Orthorhombic Rb2PbTe2 from first principles

The starting structure is a calculated one from the Alexandria database (agm005830404).

How was it computed?
We optimised the atoms and lattice with plane-wave HSE06 in VASP, keeping the symmetry. We then ran TPSS (VASP) on the result. For comparison we relaxed it with r2SCAN (VASP) and the machine-learned potential PET-OMat-S.

Computing times, on virtual CPUs of a shared Intel Xeon server
Method | k-points | One run
HSE06 (VASP) | 2×2×2 | 4.1 min on 12 CPUs
r2SCAN (VASP) | 4×4×4 | 5.7 min on 4 CPUs
TPSS (VASP) | 4×4×4 | 10 min on 2 CPUs
MN15-L (VASP) | 4×4×4 | 21 min on 8 CPUs
ωB97X (VASP) | 2×2×2 | 23 min on 8 CPUs
PET-OMat-S | n/a | under 1 s on 1 CPU
One run is the wall time to compute the 10-atom cell from scratch, at fixed geometry with those k-points, plus any analysis of its bands, orbitals and charges, which differs between methods. Semilocal runs correct the energies, forces and stresses of HSE06 (VASP) and ωB97X (VASP) for a coarse k-mesh, and a single run's time leaves them out.

Spin-orbit coupling is left out of the properties listed below, though the crystal holds Pb and Te. The HSE06 k-mesh is coarse, which can put its gap about 0.05 eV off.

Where are the atoms?
{"space_group": "Ibam (No. 72)", "abc_angstrom": [8.481, 14.709, 7.663], "angles": [90, 90, 90], "sites": [["Rb", "8j", 0.3436, 0.1419, 0], ["Te", "8j", 0.278, 0.3883, 0], ["Pb", "4a", 0, 0, 0.25]]}

What does the calculation predict?
Property | HSE06 | r2SCAN | PET-OMat-S | TPSS
Band gap (eV) | 1.92 | 1.75 | n/a | 1.58
Formation energy (eV/atom) | −0.852 | −0.934 | −0.785 | n/a
Volume per atom (Å³) | 47.79 | 47.22 | 48.66 | n/a
Bulk modulus (GPa) | n/a | n/a | 13 | n/a
Harmonic-mean hole mass (m_e) | 1.48 | 1.64 | n/a | 1.73

In HSE06 the gap is indirect; the conduction edge is mainly Pb p and Te p. ωB97X typically makes a semiconductor's gap 4.2 eV too wide. The hybrid ωB97X in the program VASP disagrees on the band gap, giving 5.42 eV.

What is known of its stability?
At 0 K, PET-OMat-S finds no imaginary vibration at the zone centre.